Relaxed structures: Mg2Pd2Ga

In Mg2Pd2Ga, every Ga atom was replaced by Al, Zn or Sn. Each began in the structure of Mg2Pd2Ga, and the atoms and the lattice relaxed within its symmetry.

Mg2Pd2Ga (Immm), relaxed in r2SCAN (our DFT code):
{"group": "Immm", "cell": {"a": 4.059, "b": 5.542, "c": 7.705}, "sites": [["Ga", "2b", 0, 0.5, 0.5], ["Mg", "4i", 0, 0, 0.307], ["Pd", "4g", 0, 0.2576, 0]]}

Mg2Pd2Ga (Immm), relaxed in BEEF-vdW (VASP):
{"group": "Immm", "cell": {"a": 4.148, "b": 5.648, "c": 7.733}, "sites": [["Ga", "2b", 0, 0.5, 0.5], ["Mg", "4i", 0, 0, 0.307], ["Pd", "4g", 0, 0.2585, 0]]}

Mg2Pd2Ga (Immm), relaxed in HISS (our DFT code):
{"group": "Immm", "cell": {"a": 4.051, "b": 5.583, "c": 7.706}, "sites": [["Ga", "2b", 0, 0.5, 0.5], ["Mg", "4i", 0, 0, 0.3074], ["Pd", "4g", 0, 0.2567, 0]]}

Mg2Pd2Ga (Immm), relaxed in HSE06 (our DFT code):
{"group": "Immm", "cell": {"a": 4.066, "b": 5.573, "c": 7.712}, "sites": [["Ga", "2b", 0, 0.5, 0.5], ["Mg", "4i", 0, 0, 0.3073], ["Pd", "4g", 0, 0.2575, 0]]}

Mg2Pd2Ga (Immm), relaxed in optB88-vdW (CP2K):
{"group": "Immm", "cell": {"a": 4.093, "b": 5.633, "c": 7.843}, "sites": [["Ga", "2b", 0, 0.5, 0.5], ["Mg", "4i", 0, 0, 0.3066], ["Pd", "4g", 0, 0.2591, 0]]}

Mg2Pd2Al (Immm), relaxed in HSE06 (our DFT code):
{"group": "Immm", "cell": {"a": 3.983, "b": 5.577, "c": 7.863}, "sites": [["Al", "2b", 0, 0.5, 0.5], ["Mg", "4i", 0, 0, 0.3057], ["Pd", "4g", 0, 0.2563, 0]]}

Mg2Pd2Al (Immm), relaxed in optB88-vdW (CP2K):
{"group": "Immm", "cell": {"a": 4.032, "b": 5.618, "c": 7.919}, "sites": [["Al", "2b", 0, 0.5, 0.5], ["Mg", "4i", 0, 0, 0.307], ["Pd", "4g", 0, 0.2568, 0]]}

Mg2Pd2Zn (Immm), relaxed in PBEsol (our DFT code):
{"group": "Immm", "cell": {"a": 4.021, "b": 5.585, "c": 7.521}, "sites": [["Mg", "4i", 0, 0, 0.3034], ["Pd", "4g", 0, 0.2631, 0], ["Zn", "2b", 0, 0.5, 0.5]]}

Mg2Pd2Zn (Immm), relaxed in HSE06 (our DFT code):
{"group": "Immm", "cell": {"a": 4.049, "b": 5.681, "c": 7.507}, "sites": [["Mg", "4i", 0, 0, 0.3033], ["Pd", "4g", 0, 0.2631, 0], ["Zn", "2b", 0, 0.5, 0.5]]}

Mg2Pd2Zn (Immm), relaxed in optB88-vdW (CP2K):
{"group": "Immm", "cell": {"a": 4.05, "b": 5.739, "c": 7.652}, "sites": [["Mg", "4i", 0, 0, 0.2993], ["Pd", "4g", 0, 0.266, 0], ["Zn", "2b", 0, 0.5, 0.5]]}

Mg2Pd2Sn (Immm), unstable to distortion according to a learned potential, relaxed in PBEsol (our DFT code):
{"group": "Immm", "cell": {"a": 4.367, "b": 5.573, "c": 7.594}, "sites": [["Mg", "4i", 0, 0, 0.308], ["Pd", "4g", 0, 0.2631, 0], ["Sn", "2b", 0, 0.5, 0.5]]}

Mg2Pd2Sn (Immm), unstable to distortion according to a learned potential, relaxed in BEEF-vdW (VASP):
{"group": "Immm", "cell": {"a": 4.463, "b": 5.765, "c": 7.568}, "sites": [["Mg", "4i", 0, 0, 0.3078], ["Pd", "4g", 0, 0.2648, 0], ["Sn", "2b", 0, 0.5, 0.5]]}

Mg2Pd2Sn (Immm), unstable to distortion according to a learned potential, relaxed in HISS (our DFT code):
{"group": "Immm", "cell": {"a": 4.38, "b": 5.623, "c": 7.59}, "sites": [["Mg", "4i", 0, 0, 0.3082], ["Pd", "4g", 0, 0.2605, 0], ["Sn", "2b", 0, 0.5, 0.5]]}

Mg2Pd2Sn (Immm), unstable to distortion according to a learned potential, relaxed in HSE06 (our DFT code):
{"group": "Immm", "cell": {"a": 4.384, "b": 5.618, "c": 7.616}, "sites": [["Mg", "4i", 0, 0, 0.3082], ["Pd", "4g", 0, 0.2614, 0], ["Sn", "2b", 0, 0.5, 0.5]]}

Mg2Pd2Sn (Immm), unstable to distortion according to a learned potential, relaxed in optB88-vdW (CP2K):
{"group": "Immm", "cell": {"a": 4.435, "b": 5.747, "c": 7.701}, "sites": [["Mg", "4i", 0, 0, 0.308], ["Pd", "4g", 0, 0.2659, 0], ["Sn", "2b", 0, 0.5, 0.5]]}

Mg2Pd2Sn (Immm), held on the lattice of Mg2Pd2Ga, relaxed in r2SCAN (our DFT code):
{"group": "Immm", "cell": {"a": 4.059, "b": 5.542, "c": 7.705}, "sites": [["Mg", "4i", 0, 0, 0.3065], ["Pd", "4g", 0, 0.2689, 0], ["Sn", "2b", 0, 0.5, 0.5]]}

Mg2Pd2Sn (Immm), held on the lattice of Mg2Pd2Ga, relaxed in PBEsol (our DFT code):
{"group": "Immm", "cell": {"a": 4.048, "b": 5.51, "c": 7.701}, "sites": [["Mg", "4i", 0, 0, 0.3064], ["Pd", "4g", 0, 0.2689, 0], ["Sn", "2b", 0, 0.5, 0.5]]}

Mg2Pd2Sn (Immm), held on the lattice of Mg2Pd2Ga, relaxed in HSE06 (our DFT code):
{"group": "Immm", "cell": {"a": 4.065, "b": 5.573, "c": 7.713}, "sites": [["Mg", "4i", 0, 0, 0.3078], ["Pd", "4g", 0, 0.2673, 0], ["Sn", "2b", 0, 0.5, 0.5]]}

Mg2Pd2Sn (Immm), held on the lattice of Mg2Pd2Ga, relaxed in optB88-vdW (CP2K):
{"group": "Immm", "cell": {"a": 4.092, "b": 5.632, "c": 7.842}, "sites": [["Mg", "4i", 0, 0, 0.3062], ["Pd", "4g", 0, 0.2711, 0], ["Sn", "2b", 0, 0.5, 0.5]]}
